Orthorhombic YZn2 from first principles

YZn2 was derived from TmZn2 (Imma) by replacing Tm by Y.

PBEsol: plane-wave DFT (our DFT code), gave the structure
HSE06: hybrid DFT (our DFT code), relaxed for itself
SevenNet-0: machine-learned potential, relaxed for itself
OFR2: meta-GGA DFT (VASP), at the PBEsol geometry

Computing times, on virtual CPUs of a shared AMD EPYC server
Method | k-points | One run
PBEsol (our DFT code) | 9×9×9 | 52 s on 1 CPU
OFR2 (VASP) | 9×9×9 | not given
r2SCAN (our DFT code) | 9×9×9 | 50 s on 1 CPU
HSE06 (our DFT code) | 7×7×7 | 2 min on 16 CPUs
HSEsol (our DFT code) | 7×7×7 | 93 s on 16 CPUs
SevenNet-0 | n/a | under 1 s on 1 CPU
One run is the wall time to compute the 6-atom cell from scratch, at fixed geometry with those k-points, plus any analysis of its bands, orbitals and charges, which differs between methods.

HSE06 tends to make a metal's bands too wide and its moments too large, so a GGA is often nearer to measurement. OFR2 is an orbital-free form of r2SCAN, made for metals, which takes the density's Laplacian in place of the kinetic energy density. The density of states is a broadened average over interpolated bands, and can be 20% or more from the value at the Fermi level itself.

data_YZn2
_symmetry_space_group_name_H-M 'Imma'
_symmetry_Int_Tables_number 74
_cell_length_a 4.403
_cell_length_b 7.028
_cell_length_c 7.409
_cell_angle_alpha 90
_cell_angle_beta 90
_cell_angle_gamma 90
loop_
_atom_site_label
_atom_site_fract_x
_atom_site_fract_y
_atom_site_fract_z
Zn1 0 0.0478 0.3344
Y1 0 0.75 0.0343

At 0 K, PBEsol finds no imaginary vibration at the zone centre.

Formation energy (eV/atom): PBEsol gives −0.417, HSE06 gives −0.432, SevenNet-0 gives −0.417
Volume per atom (Å³): PBEsol gives 19.10, HSE06 gives 20.32, SevenNet-0 gives 20.22
Bulk modulus (GPa): PBEsol gives 76, HSE06 gives 67, SevenNet-0 gives 62
Density of states within 0.4 eV of E_F (states/eV per atom): PBEsol gives 0.69, HSE06 gives 0.50, OFR2 gives 0.63
Shear modulus (GPa): PBEsol gives 43, HSE06 gives 45, SevenNet-0 gives 13
Debye temperature from elasticity (K): PBEsol gives 322, HSE06 gives 330, SevenNet-0 gives 183

It has no band gap in PBEsol, and the states at the Fermi level are mainly Y d. It has none in HSE06 or HSEsol either.

The measured formation enthalpy is −0.4968 eV/atom at 298 K (Chiotti et al., 1963; it is an enthalpy at finite temperature), while PBEsol gives −0.417 eV/atom.